Relaxed structures: Na2BeGeAs2

One point defect at a time was put into Na2BeGeAs2: As vacancy (next to 3 Ge); Ge-on-As antisite (next to 3 Ge); Ge interstitial. The perfect cell has 54 atoms. Its lattice was held, and the atoms relaxed.

Na2BeGeAs2 (P3m1), relaxed in PBEsol:
{"group": "P3m1", "cell": {"a": 3.776, "c": 10.248}, "sites": [["As", "1b", "1/3", "2/3", 0.2095], ["As", "1c", "2/3", "1/3", 0.7811], ["Be", "1b", "1/3", "2/3", 0.7828], ["Ge", "1c", "2/3", "1/3", 0.3307], ["Na", "1a", 0, 0, 0.5615], ["Na", "1a", 0, 0, 0]]}

A neutral As vacancy (next to 3 Ge) in Na2BeGeAs2 (P3m1), 54-atom cell, relaxed in r2SCAN:
{"group": "R3m", "cell": {"a": 11.373, "c": 30.782}, "sites": [["As", "3a", 0, 0, 0.1807], ["As", "3a", 0, 0, 0.5142], ["As", "9b", 0.111, 0.222, 0.7064], ["As", "9b", 0.1111, 0.2222, 0.3719], ["As", "9b", 0.1111, 0.5555, 0.7042], ["As", "18c", 0.0011, 0.3296, 0.8477], ["Be", "3a", 0, 0, 0.0381], ["Be", "3a", 0, 0, 0.3722], ["Be", "3a", 0, 0, 0.7067], ["Be", "18c", 0.0001, 0.3332, 0.3723], ["Ge", "9b", 0.1041, 0.2082, 0.8854], ["Ge", "9b", 0.1102, 0.5551, 0.2207], ["Ge", "9b", 0.1104, 0.2207, 0.2211], ["Na", "9b", 0.2203, 0.4407, 0.4457], ["Na", "9b", 0.2205, 0.1102, 0.9638], ["Na", "9b", 0.2215, 0.1108, 0.1112], ["Na", "9b", 0.2216, 0.1108, 0.2981], ["Na", "9b", 0.2217, 0.1108, 0.6319], ["Na", "9b", 0.2217, 0.4434, 0.1121]]}

A neutral As vacancy (next to 3 Ge) in Na2BeGeAs2 (P3m1), 54-atom cell, relaxed in PBEsol:
{"group": "R3m", "cell": {"a": 11.328, "c": 30.745}, "sites": [["As", "3a", 0, 0, 0.1808], ["As", "3a", 0, 0, 0.8472], ["As", "9b", 0.111, 0.5555, 0.3705], ["As", "9b", 0.111, 0.222, 0.373], ["As", "9b", 0.1111, 0.2221, 0.0384], ["As", "18c", 0.0016, 0.3287, 0.5149], ["Be", "3a", 0, 0, 0.0387], ["Be", "3a", 0, 0, 0.3734], ["Be", "3a", 0, 0, 0.7045], ["Be", "18c", 0.0001, 0.3337, 0.7057], ["Ge", "9b", 0.097, 0.1939, 0.5506], ["Ge", "9b", 0.11, 0.2201, 0.8883], ["Ge", "9b", 0.1107, 0.5553, 0.8878], ["Na", "9b", 0.2207, 0.4414, 0.1124], ["Na", "9b", 0.2212, 0.1106, 0.2986], ["Na", "9b", 0.2216, 0.4431, 0.7788], ["Na", "9b", 0.2217, 0.1108, 0.6308], ["Na", "9b", 0.2219, 0.1109, 0.7778], ["Na", "9b", 0.2221, 0.1111, 0.9643]]}

A neutral Ge-on-As antisite (next to 3 Ge) in Na2BeGeAs2 (P3m1), 54-atom cell, relaxed in r2SCAN:
{"group": "R3m", "cell": {"a": 11.373, "c": 30.782}, "sites": [["As", "3a", 0, 0, 0.1819], ["As", "3a", 0, 0, 0.5148], ["As", "9b", 0.1111, 0.5555, 0.0383], ["As", "9b", 0.1111, 0.2222, 0.0375], ["As", "9b", 0.1111, 0.2222, 0.7055], ["As", "18c", 0.0021, 0.3336, 0.1805], ["Be", "3a", 0, 0, 0.0379], ["Be", "3a", 0, 0, 0.3718], ["Be", "3a", 0, 0, 0.7062], ["Be", "18c", 0, 0.3333, 0.372], ["Ge", "3a", 0, 0, 0.8556], ["Ge", "9b", 0.1024, 0.5512, 0.5536], ["Ge", "9b", 0.1089, 0.5545, 0.8877], ["Ge", "9b", 0.1101, 0.555, 0.2207], ["Na", "9b", 0.221, 0.1105, 0.1111], ["Na", "9b", 0.2216, 0.1108, 0.444], ["Na", "9b", 0.2216, 0.1108, 0.7792], ["Na", "9b", 0.2218, 0.1109, 0.2979], ["Na", "9b", 0.2221, 0.4442, 0.2986], ["Na", "9b", 0.2222, 0.1111, 0.9638]]}

A neutral Ge-on-As antisite (next to 3 Ge) in Na2BeGeAs2 (P3m1), 54-atom cell, relaxed in PBEsol:
{"group": "R3m", "cell": {"a": 11.328, "c": 30.745}, "sites": [["As", "3a", 0, 0, 0.1814], ["As", "3a", 0, 0, 0.8488], ["As", "9b", 0.111, 0.5555, 0.0379], ["As", "9b", 0.1111, 0.5555, 0.7049], ["As", "9b", 0.1111, 0.2222, 0.7047], ["As", "18c", 0.0005, 0.3335, 0.5137], ["Be", "3a", 0, 0, 0.0386], ["Be", "3a", 0, 0, 0.3722], ["Be", "3a", 0, 0, 0.7052], ["Be", "18c", 0, 0.3333, 0.0386], ["Ge", "3a", 0, 0, 0.5186], ["Ge", "9b", 0.1044, 0.5522, 0.2221], ["Ge", "9b", 0.1081, 0.5541, 0.5548], ["Ge", "9b", 0.1092, 0.5546, 0.8878], ["Na", "9b", 0.2195, 0.1097, 0.4448], ["Na", "9b", 0.2216, 0.1108, 0.7774], ["Na", "9b", 0.2217, 0.1108, 0.6311], ["Na", "9b", 0.2219, 0.4438, 0.9651], ["Na", "9b", 0.2221, 0.4442, 0.6315], ["Na", "9b", 0.2221, 0.1111, 0.1107]]}

A neutral Ge interstitial in Na2BeGeAs2 (P3m1), 54-atom cell, relaxed in r2SCAN:
{"group": "R3m", "cell": {"a": 11.373, "c": 30.782}, "sites": [["As", "3a", 0, 0, 0.1814], ["As", "3a", 0, 0, 0.514], ["As", "3a", 0, 0, 0.8449], ["As", "9b", 0.1104, 0.5552, 0.7037], ["As", "9b", 0.1107, 0.2213, 0.7083], ["As", "9b", 0.111, 0.222, 0.3711], ["As", "18c", 0.0099, 0.3389, 0.1796], ["Be", "3a", 0, 0, 0.0336], ["Be", "3a", 0, 0, 0.3711], ["Be", "3a", 0, 0, 0.7083], ["Be", "18c", 0.0009, 0.3339, 0.0396], ["Ge", "3a", 0, 0, 0.929], ["Ge", "9b", 0.1027, 0.5513, 0.5516], ["Ge", "9b", 0.1098, 0.2195, 0.5543], ["Ge", "9b", 0.1102, 0.5551, 0.8877], ["Na", "9b", 0.2056, 0.4112, 0.6355], ["Na", "9b", 0.2177, 0.1089, 0.111], ["Na", "9b", 0.2182, 0.4364, 0.4451], ["Na", "9b", 0.2184, 0.1092, 0.4427], ["Na", "9b", 0.2211, 0.1106, 0.6327], ["Na", "9b", 0.2221, 0.1111, 0.2985]]}

A neutral Ge interstitial in Na2BeGeAs2 (P3m1), 54-atom cell, relaxed in PBEsol:
{"group": "R3m", "cell": {"a": 11.328, "c": 30.745}, "sites": [["As", "3a", 0, 0, 0.1799], ["As", "3a", 0, 0, 0.5115], ["As", "3a", 0, 0, 0.8481], ["As", "9b", 0.1106, 0.5553, 0.3692], ["As", "9b", 0.1107, 0.2213, 0.3753], ["As", "9b", 0.111, 0.2221, 0.0379], ["As", "18c", 0.0101, 0.3386, 0.8467], ["Be", "3a", 0, 0, 0.0378], ["Be", "3a", 0, 0, 0.3755], ["Be", "3a", 0, 0, 0.6978], ["Be", "18c", 0.0008, 0.3337, 0.7061], ["Ge", "3a", 0, 0, 0.5974], ["Ge", "9b", 0.1039, 0.552, 0.2185], ["Ge", "9b", 0.1089, 0.2178, 0.2213], ["Ge", "9b", 0.1111, 0.2221, 0.8887], ["Na", "9b", 0.2035, 0.407, 0.3015], ["Na", "9b", 0.2166, 0.1083, 0.777], ["Na", "9b", 0.2179, 0.4358, 0.1117], ["Na", "9b", 0.2195, 0.1097, 0.1091], ["Na", "9b", 0.2207, 0.1103, 0.2997], ["Na", "9b", 0.2222, 0.1111, 0.9653]]}
